Relaxed structures: TiMoC2

In TiMoC2, every Mo atom was replaced by V, Cr or W. Each began in the structure of TiMoC2, and the atoms and the lattice relaxed within its symmetry.

TiMoC2 (R3m), relaxed in r2SCAN+rVV10:
{"group": "R3m", "cell": {"a": 3.0, "c": 15.732}, "sites": [["C", "3a", 0, 0, 0.4226], ["C", "3a", 0, 0, 0.5904], ["Mo", "3a", 0, 0, 0.1759], ["Ti", "3a", 0, 0, 0.0001]]}

TiMoC2 (R3m), relaxed in HSE03:
{"group": "R3m", "cell": {"a": 2.986, "c": 15.666}, "sites": [["C", "3a", 0, 0, 0.4098], ["C", "3a", 0, 0, 0.5771], ["Mo", "3a", 0, 0, 0.8241], ["Ti", "3a", 0, 0, 0.9999]]}

TiVC2 (R3m), relaxed in PBEsol:
{"group": "R3m", "cell": {"a": 2.94, "c": 15.253}, "sites": [["C", "3a", 0, 0, 0.4126], ["C", "3a", 0, 0, 0.5742], ["Ti", "3a", 0, 0, 0], ["V", "3a", 0, 0, 0.8242]]}

TiVC2 (R3m), relaxed in r2SCAN+rVV10:
{"group": "R3m", "cell": {"a": 2.961, "c": 15.287}, "sites": [["C", "3a", 0, 0, 0.4124], ["C", "3a", 0, 0, 0.5741], ["Ti", "3a", 0, 0, 0.9999], ["V", "3a", 0, 0, 0.8246]]}

TiVC2 (R3m), relaxed in HSE06:
{"group": "R3m", "cell": {"a": 2.947, "c": 15.195}, "sites": [["C", "3a", 0, 0, 0.4265], ["C", "3a", 0, 0, 0.5873], ["Ti", "3a", 0, 0, 0.9998], ["V", "3a", 0, 0, 0.1753]]}

TiCrC2 (R3m), relaxed in PBEsol:
{"group": "R3m", "cell": {"a": 2.894, "c": 14.945}, "sites": [["C", "3a", 0, 0, 0.4166], ["C", "3a", 0, 0, 0.5714], ["Cr", "3a", 0, 0, 0.823], ["Ti", "3a", 0, 0, 0]]}

TiCrC2 (R3m), relaxed in r2SCAN+rVV10:
{"group": "R3m", "cell": {"a": 2.911, "c": 14.987}, "sites": [["C", "3a", 0, 0, 0.4284], ["C", "3a", 0, 0, 0.5838], ["Cr", "3a", 0, 0, 0.1767], ["Ti", "3a", 0, 0, 0.0001]]}

TiCrC2 (R3m), relaxed in HSE06:
{"group": "R3m", "cell": {"a": 2.89, "c": 14.901}, "sites": [["C", "3a", 0, 0, 0.4168], ["C", "3a", 0, 0, 0.571], ["Cr", "3a", 0, 0, 0.8233], ["Ti", "3a", 0, 0, 0.9999]]}

TiWC2 (R3m), relaxed in PBEsol:
{"group": "R3m", "cell": {"a": 2.988, "c": 15.717}, "sites": [["C", "3a", 0, 0, 0.4095], ["C", "3a", 0, 0, 0.5773], ["Ti", "3a", 0, 0, 0.0003], ["W", "3a", 0, 0, 0.8239]]}

TiWC2 (R3m), relaxed in r2SCAN+rVV10:
{"group": "R3m", "cell": {"a": 2.999, "c": 15.77}, "sites": [["C", "3a", 0, 0, 0.4094], ["C", "3a", 0, 0, 0.5773], ["Ti", "3a", 0, 0, 0.0001], ["W", "3a", 0, 0, 0.8242]]}

TiWC2 (R3m), relaxed in HSE03:
{"group": "R3m", "cell": {"a": 2.991, "c": 15.724}, "sites": [["C", "3a", 0, 0, 0.4093], ["C", "3a", 0, 0, 0.5773], ["Ti", "3a", 0, 0, 0.0002], ["W", "3a", 0, 0, 0.8242]]}

TiWC2 (R3m), relaxed in HSE06:
{"group": "R3m", "cell": {"a": 2.989, "c": 15.715}, "sites": [["C", "3a", 0, 0, 0.4227], ["C", "3a", 0, 0, 0.5908], ["Ti", "3a", 0, 0, 0.9998], ["W", "3a", 0, 0, 0.1757]]}

TiCrC2 (R3m), held on the lattice of TiMoC2, relaxed in r2SCAN:
{"group": "R3m", "cell": {"a": 3.005, "c": 15.751}, "sites": [["C", "3a", 0, 0, 0.4287], ["C", "3a", 0, 0, 0.5838], ["Cr", "3a", 0, 0, 0.1766], ["Ti", "3a", 0, 0, 0.9998]]}

TiCrC2 (R3m), held on the lattice of TiMoC2, relaxed in PBEsol:
{"group": "R3m", "cell": {"a": 2.984, "c": 15.67}, "sites": [["C", "3a", 0, 0, 0.4167], ["C", "3a", 0, 0, 0.571], ["Cr", "3a", 0, 0, 0.823], ["Ti", "3a", 0, 0, 0.0003]]}

TiCrC2 (R3m), held on the lattice of TiMoC2, relaxed in r2SCAN+rVV10:
{"group": "R3m", "cell": {"a": 3.0, "c": 15.732}, "sites": [["C", "3a", 0, 0, 0.4162], ["C", "3a", 0, 0, 0.5713], ["Cr", "3a", 0, 0, 0.8234], ["Ti", "3a", 0, 0, 0.0001]]}

TiCrC2 (R3m), held on the lattice of TiMoC2, relaxed in HSE06:
{"group": "R3m", "cell": {"a": 2.984, "c": 15.657}, "sites": [["C", "3a", 0, 0, 0.4169], ["C", "3a", 0, 0, 0.5705], ["Cr", "3a", 0, 0, 0.8234], ["Ti", "3a", 0, 0, 0.0002]]}
